Relaxed structures: RbKAs2F8

In RbKAs2F8, every As atom was replaced by P, Sb or Bi. Each began in the structure of RbKAs2F8, and the atoms and the lattice relaxed within its symmetry.

RbKAs2F8 (C2), relaxed in BEEF-vdW (VASP):
{"group": "C2", "cell": {"a": 12.397, "b": 4.64, "c": 8.373, "beta": 101.42}, "sites": [["As", "4c", 0.2412, 0.0066, 0.7383], ["F", "4c", 0.0784, 0.0028, 0.6838], ["F", "4c", 0.097, 0.4577, 0.2096], ["F", "4c", 0.2317, 0.7587, 0.9015], ["F", "4c", 0.236, 0.7146, 0.5935], ["K", "2b", 0, 0.5029, 0.5], ["Rb", "2a", 0, 0.9681, 0]]}

RbKP2F8 (C2), relaxed in PBEsol (our DFT code) (doubtful: two programs disagree under PBEsol):
{"group": "C2", "cell": {"a": 11.281, "b": 4.717, "c": 8.256, "beta": 105.7}, "sites": [["F", "4c", 0.0808, 0.9658, 0.6906], ["F", "4c", 0.0898, 0.4587, 0.2092], ["F", "4c", 0.2392, 0.7552, 0.5985], ["F", "4c", 0.2497, 0.2833, 0.1028], ["K", "2b", 0, 0.4705, 0.5], ["P", "4c", 0.2454, 0.9957, 0.7409], ["Rb", "2a", 0, 0.9638, 0]]}

RbKP2F8 (C2), relaxed in BEEF-vdW (VASP):
{"group": "C2", "cell": {"a": 11.5, "b": 4.737, "c": 8.528, "beta": 103.5}, "sites": [["F", "4c", 0.0827, 0.9683, 0.6859], ["F", "4c", 0.0903, 0.4623, 0.2067], ["F", "4c", 0.2439, 0.7806, 0.8907], ["F", "4c", 0.2465, 0.7527, 0.6038], ["K", "2b", 0, 0.4699, 0.5], ["P", "4c", 0.2459, 0.9947, 0.7404], ["Rb", "2a", 0, 0.9648, 0]]}

RbKSb2F8 (C2), relaxed in PBEsol (our DFT code) (doubtful: two programs disagree under PBEsol):
{"group": "C2", "cell": {"a": 13.203, "b": 4.646, "c": 7.651, "beta": 105.92}, "sites": [["F", "4c", 0.0873, 0.475, 0.2234], ["F", "4c", 0.0892, 0.9718, 0.7034], ["F", "4c", 0.2247, 0.2255, 0.0689], ["F", "4c", 0.2303, 0.708, 0.5726], ["K", "2b", 0, 0.5175, 0.5], ["Rb", "2a", 0, 0.0047, 0], ["Sb", "4c", 0.2489, 0.5344, 0.2541]]}

RbKSb2F8 (C2), relaxed in BEEF-vdW (VASP):
{"group": "C2", "cell": {"a": 13.345, "b": 4.793, "c": 8.064, "beta": 106.12}, "sites": [["F", "4c", 0.0856, 0.985, 0.7003], ["F", "4c", 0.0888, 0.4689, 0.2228], ["F", "4c", 0.2262, 0.7143, 0.5735], ["F", "4c", 0.2323, 0.2281, 0.0795], ["K", "2b", 0, 0.5121, 0.5], ["Rb", "2a", 0, 0.9959, 0], ["Sb", "4c", 0.2488, 0.0256, 0.7431]]}

RbKBi2F8 (C2/m), relaxed in PBEsol (our DFT code) (doubtful: two programs disagree under PBEsol):
{"group": "C2/m", "cell": {"a": 14.401, "b": 4.144, "c": 7.184, "beta": 99.51}, "sites": [["Bi", "4i", 0.2499, 0, 0.2513], ["F", "4i", 0.0929, 0, 0.2114], ["F", "4i", 0.0931, 0.5, 0.6848], ["F", "4i", 0.2139, 0.5, 0.069], ["F", "4i", 0.2203, 0, 0.5758], ["K", "2c", 0, 0, 0.5], ["Rb", "2b", 0, 0.5, 0]]}

RbKBi2F8 (C2/m), relaxed in BEEF-vdW (VASP):
{"group": "C2/m", "cell": {"a": 14.832, "b": 4.242, "c": 7.354, "beta": 99.46}, "sites": [["Bi", "4i", 0.2499, 0, 0.2513], ["F", "4i", 0.095, 0, 0.2127], ["F", "4i", 0.0952, 0.5, 0.6846], ["F", "4i", 0.2147, 0.5, 0.068], ["F", "4i", 0.2221, 0, 0.5775], ["K", "2c", 0, 0, 0.5], ["Rb", "2b", 0, 0.5, 0]]}

RbKP2F8 (C2), held on the lattice of RbKAs2F8, relaxed in r2SCAN (our DFT code) (doubtful: two programs disagree under PBEsol):
{"group": "C2", "cell": {"a": 12.035, "b": 4.604, "c": 8.01, "beta": 105.46}, "sites": [["F", "4c", 0.0874, 0.9698, 0.6981], ["F", "4c", 0.1022, 0.4538, 0.2186], ["F", "4c", 0.2313, 0.759, 0.5915], ["F", "4c", 0.2487, 0.2774, 0.1012], ["K", "2b", 0, 0.4747, 0.5], ["P", "4c", 0.2434, 0.9976, 0.7409], ["Rb", "2a", 0, 0.9618, 0]]}

RbKP2F8 (C2), held on the lattice of RbKAs2F8, relaxed in PBEsol (our DFT code) (doubtful: two programs disagree under PBEsol):
{"group": "C2", "cell": {"a": 12.298, "b": 4.623, "c": 7.922, "beta": 105.25}, "sites": [["F", "4c", 0.0916, 0.9727, 0.7002], ["F", "4c", 0.1029, 0.4555, 0.2188], ["F", "4c", 0.2324, 0.7521, 0.5919], ["F", "4c", 0.2467, 0.2762, 0.0971], ["K", "2b", 0, 0.4796, 0.5], ["P", "4c", 0.2449, 0.9959, 0.7416], ["Rb", "2a", 0, 0.9671, 0]]}

RbKP2F8 (C2), held on the lattice of RbKAs2F8, relaxed in BEEF-vdW (VASP):
{"group": "C2", "cell": {"a": 12.431, "b": 4.637, "c": 8.363, "beta": 101.4}, "sites": [["F", "4c", 0.089, 0.9803, 0.6883], ["F", "4c", 0.106, 0.4552, 0.2094], ["F", "4c", 0.2361, 0.7801, 0.8926], ["F", "4c", 0.2415, 0.7457, 0.6033], ["K", "2b", 0, 0.4788, 0.5], ["P", "4c", 0.2425, 0.9951, 0.7405], ["Rb", "2a", 0, 0.9603, 0]]}
